Relaxed structures: In2Te3

In In2Te3, one Te atom in 21 (6-fold site) was replaced by Si or Ge. All runs used one cell of 35 atoms, in which the atoms and the lattice relaxed.

In2Te3 (R-3m), relaxed in BEEF-vdW (VASP):
{"group": "R-3m", "cell": {"a": 4.38, "c": 29.756}, "sites": [["In", "6c", 0, 0, 0.4003], ["Te", "3a", 0, 0, 0], ["Te", "6c", 0, 0, 0.2154]]}

In2Te3 (R-3m), relaxed in rev-vdW-DF2 (CP2K):
{"group": "R-3m", "cell": {"a": 4.35, "c": 29.086}, "sites": [["In", "6c", 0, 0, 0.4006], ["Te", "3a", 0, 0, 0], ["Te", "6c", 0, 0, 0.2134]]}

Si substituting for Te (6-fold site) in In2Te3 (R-3m), 1 in 21, relaxed in r2SCAN+D3(BJ) (our DFT code):
{"group": "R-3", "cell": {"a": 11.3, "c": 28.474}, "sites": [["In", "6c", 0, 0, 0.4034], ["In", "18f", 0.0448, 0.8192, 0.0613], ["In", "18f", 0.0542, 0.8108, 0.2645], ["Si", "3a", 0, 0, 0], ["Te", "6c", 0, 0, 0.214], ["Te", "18f", 0.0345, 0.7964, 0.4523], ["Te", "18f", 0.0401, 0.8085, 0.6663], ["Te", "18f", 0.0484, 0.8104, 0.8814]]}

Si substituting for Te (6-fold site) in In2Te3 (R-3m), 1 in 21, relaxed in rVV10 (our DFT code):
{"group": "R-3", "cell": {"a": 11.602, "c": 28.451}, "sites": [["In", "6c", 0, 0, 0.4038], ["In", "18f", 0.0442, 0.2245, 0.0625], ["In", "18f", 0.054, 0.2428, 0.264], ["Si", "3a", 0, 0, 0], ["Te", "6c", 0, 0, 0.2113], ["Te", "18f", 0.0351, 0.2379, 0.4546], ["Te", "18f", 0.0417, 0.2323, 0.6665], ["Te", "18f", 0.0484, 0.2392, 0.8783]]}

Si substituting for Te (6-fold site) in In2Te3 (R-3m), 1 in 21, relaxed in BEEF-vdW (VASP):
{"group": "R-3", "cell": {"a": 11.598, "c": 28.961}, "sites": [["In", "6c", 0, 0, 0.4038], ["In", "18f", 0.0442, 0.2247, 0.0615], ["In", "18f", 0.056, 0.245, 0.2641], ["Si", "3a", 0, 0, 0], ["Te", "6c", 0, 0, 0.2139], ["Te", "18f", 0.0334, 0.2375, 0.4528], ["Te", "18f", 0.0389, 0.2314, 0.6663], ["Te", "18f", 0.0485, 0.2387, 0.8808]]}

Si substituting for Te (6-fold site) in In2Te3 (R-3m), 1 in 21, relaxed in HSE06+D3(BJ) (our DFT code):
{"group": "R-3", "cell": {"a": 11.131, "c": 27.601}, "sites": [["In", "6c", 0, 0, 0.4043], ["In", "18f", 0.0448, 0.2246, 0.0618], ["In", "18f", 0.0543, 0.2437, 0.2636], ["Si", "3a", 0, 0, 0], ["Te", "6c", 0, 0, 0.2119], ["Te", "18f", 0.0338, 0.238, 0.4546], ["Te", "18f", 0.0407, 0.2313, 0.6663], ["Te", "18f", 0.0488, 0.2382, 0.8789]]}

Si substituting for Te (6-fold site) in In2Te3 (R-3m), 1 in 21, relaxed in rev-vdW-DF2 (CP2K):
{"group": "R-3", "cell": {"a": 11.502, "c": 28.506}, "sites": [["In", "6c", 0, 0, 0.4033], ["In", "18f", 0.0444, 0.8196, 0.0617], ["In", "18f", 0.0535, 0.8105, 0.2644], ["Si", "3a", 0, 0, 0], ["Te", "6c", 0, 0, 0.2121], ["Te", "18f", 0.035, 0.7969, 0.4539], ["Te", "18f", 0.042, 0.8098, 0.6666], ["Te", "18f", 0.0481, 0.8099, 0.8792]]}

Ge substituting for Te (6-fold site) in In2Te3 (R-3m), 1 in 21, relaxed in r2SCAN+D3(BJ) (our DFT code):
{"group": "R-3", "cell": {"a": 11.311, "c": 28.59}, "sites": [["Ge", "3a", 0, 0, 0], ["In", "6c", 0, 0, 0.4032], ["In", "18f", 0.0463, 0.8148, 0.062], ["In", "18f", 0.0523, 0.8102, 0.2649], ["Te", "6c", 0, 0, 0.2145], ["Te", "18f", 0.0378, 0.7989, 0.4524], ["Te", "18f", 0.0396, 0.8084, 0.6662], ["Te", "18f", 0.0484, 0.8116, 0.8822]]}

Ge substituting for Te (6-fold site) in In2Te3 (R-3m), 1 in 21, relaxed in rVV10 (our DFT code):
{"group": "R-3", "cell": {"a": 11.621, "c": 28.528}, "sites": [["Ge", "3a", 0, 0, 0], ["In", "6c", 0, 0, 0.4034], ["In", "18f", 0.0462, 0.8147, 0.0639], ["In", "18f", 0.0514, 0.8102, 0.2644], ["Te", "6c", 0, 0, 0.2117], ["Te", "18f", 0.0393, 0.8005, 0.4549], ["Te", "18f", 0.0412, 0.8089, 0.6664], ["Te", "18f", 0.0487, 0.8105, 0.8787]]}

Ge substituting for Te (6-fold site) in In2Te3 (R-3m), 1 in 21, relaxed in BEEF-vdW (VASP):
{"group": "R-3", "cell": {"a": 11.618, "c": 29.183}, "sites": [["Ge", "3a", 0, 0, 0], ["In", "6c", 0, 0, 0.4034], ["In", "18f", 0.0469, 0.8117, 0.063], ["In", "18f", 0.0522, 0.8098, 0.2648], ["Te", "6c", 0, 0, 0.2147], ["Te", "18f", 0.0384, 0.8073, 0.6662], ["Te", "18f", 0.0396, 0.8006, 0.4529], ["Te", "18f", 0.0484, 0.8118, 0.8821]]}

Ge substituting for Te (6-fold site) in In2Te3 (R-3m), 1 in 21, relaxed in HSE06+D3(BJ) (our DFT code):
{"group": "R-3", "cell": {"a": 11.147, "c": 27.672}, "sites": [["Ge", "3a", 0, 0, 0], ["In", "6c", 0, 0, 0.4041], ["In", "18f", 0.0464, 0.8165, 0.0628], ["In", "18f", 0.0521, 0.8099, 0.264], ["Te", "6c", 0, 0, 0.2122], ["Te", "18f", 0.0372, 0.7982, 0.4548], ["Te", "18f", 0.04, 0.809, 0.6662], ["Te", "18f", 0.0492, 0.8116, 0.8793]]}

Ge substituting for Te (6-fold site) in In2Te3 (R-3m), 1 in 21, relaxed in rev-vdW-DF2 (CP2K):
{"group": "R-3", "cell": {"a": 11.523, "c": 28.608}, "sites": [["Ge", "3a", 0, 0, 0], ["In", "6c", 0, 0, 0.4029], ["In", "18f", 0.0463, 0.2326, 0.0633], ["In", "18f", 0.0508, 0.2411, 0.265], ["Te", "6c", 0, 0, 0.2126], ["Te", "18f", 0.0398, 0.2391, 0.4542], ["Te", "18f", 0.0414, 0.2321, 0.6664], ["Te", "18f", 0.0483, 0.2373, 0.8798]]}
